Relaxed structures: AgAu7

In AgAu7, one Au atom in 28 (next to 2 Ag and 10 Au) was replaced by Cu or Pd. All runs used one cell of 32 atoms, in which the atoms and the lattice relaxed.

Cu substituting for Au (next to 2 Ag and 10 Au) in AgAu7 (Fm-3m), 1 in 28, relaxed in r2SCAN:
{"group": "Cmmm", "cell": {"a": 11.622, "b": 11.64, "c": 8.213}, "sites": [["Ag", "4h", 0.2488, 0.5, 0.5], ["Ag", "4i", 0, 0.2515, 0], ["Au", "2a", 0, 0, 0], ["Au", "2c", 0, 0.5, 0.5], ["Au", "2d", 0, 0, 0.5], ["Au", "4e", 0.25, 0.25, 0], ["Au", "4f", 0.25, 0.25, 0.5], ["Au", "4g", 0.2449, 0.5, 0], ["Au", "4j", 0, 0.2507, 0.5], ["Au", "16r", 0.1224, 0.3768, 0.245], ["Au", "16r", 0.1258, 0.1251, 0.2498], ["Cu", "2b", 0, 0.5, 0]]}

Cu substituting for Au (next to 2 Ag and 10 Au) in AgAu7 (Fm-3m), 1 in 28, relaxed in PBE:
{"group": "Cmmm", "cell": {"a": 11.716, "b": 11.738, "c": 8.284}, "sites": [["Ag", "4h", 0.249, 0.5, 0.5], ["Ag", "4i", 0, 0.2517, 0], ["Au", "2a", 0, 0, 0], ["Au", "2c", 0, 0.5, 0.5], ["Au", "2d", 0, 0, 0.5], ["Au", "4e", 0.25, 0.25, 0], ["Au", "4f", 0.25, 0.25, 0.5], ["Au", "4g", 0.2452, 0.5, 0], ["Au", "4j", 0, 0.2507, 0.5], ["Au", "16r", 0.1226, 0.3768, 0.2454], ["Au", "16r", 0.1257, 0.1251, 0.2498], ["Cu", "2b", 0, 0.5, 0]]}

Pd substituting for Au (next to 2 Ag and 10 Au) in AgAu7 (Fm-3m), 1 in 28, relaxed in r2SCAN:
{"group": "Cmmm", "cell": {"a": 11.645, "b": 11.656, "c": 8.212}, "sites": [["Ag", "4h", 0.2495, 0.5, 0.5], ["Ag", "4i", 0, 0.2513, 0], ["Au", "2a", 0, 0, 0], ["Au", "2c", 0, 0.5, 0.5], ["Au", "2d", 0, 0, 0.5], ["Au", "4e", 0.25, 0.25, 0], ["Au", "4f", 0.25, 0.25, 0.5], ["Au", "4g", 0.2479, 0.5, 0], ["Au", "4j", 0, 0.2506, 0.5], ["Au", "16r", 0.124, 0.3759, 0.248], ["Au", "16r", 0.1253, 0.1251, 0.2498], ["Pd", "2b", 0, 0.5, 0]]}

Pd substituting for Au (next to 2 Ag and 10 Au) in AgAu7 (Fm-3m), 1 in 28, relaxed in PBE:
{"group": "Cmmm", "cell": {"a": 11.742, "b": 11.757, "c": 8.277}, "sites": [["Ag", "4h", 0.2495, 0.5, 0.5], ["Ag", "4i", 0, 0.2513, 0], ["Au", "2a", 0, 0, 0], ["Au", "2c", 0, 0.5, 0.5], ["Au", "2d", 0, 0, 0.5], ["Au", "4e", 0.25, 0.25, 0], ["Au", "4f", 0.25, 0.25, 0.5], ["Au", "4g", 0.2479, 0.5, 0], ["Au", "4j", 0, 0.2506, 0.5], ["Au", "16r", 0.124, 0.3759, 0.248], ["Au", "16r", 0.1253, 0.1251, 0.2498], ["Pd", "2b", 0, 0.5, 0]]}
